Crystal record: IrRh2Zn (Cmmm)

The starting structure is a calculated one from the Alexandria database (agm003181351).

Method
Structure relaxed by PBEsol in our DFT code. Also run on that structure: SCAN+rVV10 (VASP). Relaxed separately: the hybrid HSE06 (our DFT code) and the machine-learned potential MACE-MPA-0.

Computing times, on virtual CPUs of a shared Intel Xeon server
Method | k-points | One run
PBEsol (our DFT code) | 9×9×14 | 75 s on 1 CPU
r2SCAN (our DFT code) | 9×9×14 | 86 s on 1 CPU
SCAN+rVV10 (VASP) | 9×9×14 | not given
HSE12 (our DFT code) | 7×7×11 | 84 s on 4 CPUs
HSE06 (our DFT code) | 7×7×11 | 88 s on 4 CPUs
MACE-MPA-0 | n/a | under 1 s on 1 CPU
PBEsol+DMFT (w2dynamics) | 18×10×10 | not given
One run is the wall time to compute the 4-atom cell from scratch, at fixed geometry with those k-points, plus any analysis of its bands, orbitals and charges, which differs between methods. DMFT's k-points and times are for primitive cells, which can have fewer atoms, and one run covers its bands and all the iterations of its loop.

The Fermi velocity is from interpolated bands, which at times puts it 10 to 20% too low. HSE06 tends to make a metal's bands too wide and its moments too large, so a GGA is often nearer to measurement. SCAN+rVV10 is the meta-GGA SCAN with nonlocal correlation for dispersion forces. The density of states is a broadened average over interpolated bands, and can be 20% or more from the value at the Fermi level itself.

Structure
The crystal is orthorhombic (Cmmm). Its primitive cell in JSON:
{"lattice_angstrom": [[2.6663, -3.7821, 0.0], [2.6663, 3.7821, 0.0], [0.0, 0.0, 2.6908]], "species": ["Zn", "Rh", "Rh", "Ir"], "fractional": [[0.0, 0.0, 0.5], [0.0, 0.5, 0.0], [0.5, 0.0, 0.0], [0.5, 0.5, 0.5]]}

Stability
At 0 K, PBEsol finds no imaginary vibration at the zone centre.

Properties
Volume per atom (Å³): PBEsol gives 13.57, HSE06 gives 13.64, MACE-MPA-0 gives 14.18
Bulk modulus (GPa): PBEsol gives 269, MACE-MPA-0 gives 246
Density of states at E_F (states/eV per atom): PBEsol gives 0.86, HSE06 gives 0.54, SCAN+rVV10 gives 0.79
Shear modulus (GPa): PBEsol gives 123, MACE-MPA-0 gives 106
Debye temperature from elasticity (K): PBEsol gives 411, MACE-MPA-0 gives 385
Highest phonon at Γ (cm⁻¹): PBEsol gives 252, HSE06 gives 245, MACE-MPA-0 gives 212
Mean Fermi velocity (10⁵ m/s): PBEsol gives 4.4, HSE06 gives 6.4, SCAN+rVV10 gives 4.7

It has no band gap in PBEsol, and the states at the Fermi level are mainly Rh d and Ir d. It has none in HSE12 or HSE06 either. Dynamical mean-field theory (PBEsol+DMFT in w2dynamics; U = 4.5 eV and J = 0.67 eV on Rh d) describes the paramagnet at 600 K. Such results depend on U and J. The paramagnet is a Fermi liquid. It has a mass enhancement of 1.1 and no large unscreened d moment.